Relaxed structures: Mo2RuNiSi2

In Mo2RuNiSi2, every Ru atom was replaced by Co, Pd, Ir or Pt. Each began in the structure of Mo2RuNiSi2, and the atoms and the lattice relaxed within its symmetry.

Mo2CoNiSi2 (F-43m), relaxed in PBEsol (VASP):
{"group": "F-43m", "cell": {"a": 11.02}, "sites": [["Co", "16e", 0.1285, 0.1285, 0.6285], ["Mo", "4c", 0.25, 0.25, 0.25], ["Mo", "4d", 0.25, 0.25, 0.75], ["Mo", "24f", 0, 0, 0.2569], ["Ni", "16e", 0.1198, 0.1198, 0.1198], ["Si", "4a", 0, 0, 0], ["Si", "4b", 0, 0, 0.5], ["Si", "24g", 0.0043, 0.25, 0.25]]}

Mo2PdNiSi2 (F-43m), spin-polarized, unstable to distortion according to a learned potential, relaxed in PBEsol (VASP):
{"group": "F-43m", "cell": {"a": 11.351}, "sites": [["Mo", "4c", 0.25, 0.25, 0.25], ["Mo", "4d", 0.25, 0.25, 0.75], ["Mo", "24f", 0, 0, 0.225], ["Ni", "16e", 0.1343, 0.1343, 0.8657], ["Pd", "16e", 0.122, 0.122, 0.378], ["Si", "4a", 0, 0, 0], ["Si", "4b", 0, 0, 0.5], ["Si", "24g", 0.0031, 0.25, 0.75]]}

Mo2IrNiSi2 (F-43m), relaxed in PBEsol (VASP):
{"group": "F-43m", "cell": {"a": 11.343}, "sites": [["Ir", "16e", 0.1255, 0.1255, 0.8745], ["Mo", "4c", 0.25, 0.25, 0.25], ["Mo", "4d", 0.25, 0.25, 0.75], ["Mo", "24f", 0, 0, 0.2635], ["Ni", "16e", 0.1315, 0.1315, 0.3685], ["Si", "4a", 0, 0, 0], ["Si", "4b", 0, 0, 0.5], ["Si", "24g", 0.0076, 0.25, 0.25]]}

Mo2PtNiSi2 (F-43m), spin-polarized, unstable to distortion according to a learned potential, relaxed in PBEsol (VASP):
{"group": "F-43m", "cell": {"a": 11.386}, "sites": [["Mo", "4c", 0.25, 0.25, 0.25], ["Mo", "4d", 0.25, 0.25, 0.75], ["Mo", "24f", 0, 0, 0.225], ["Ni", "16e", 0.1341, 0.1341, 0.1341], ["Pt", "16e", 0.1231, 0.1231, 0.6231], ["Si", "4a", 0, 0, 0], ["Si", "4b", 0, 0, 0.5], ["Si", "24g", 0.0052, 0.25, 0.25]]}
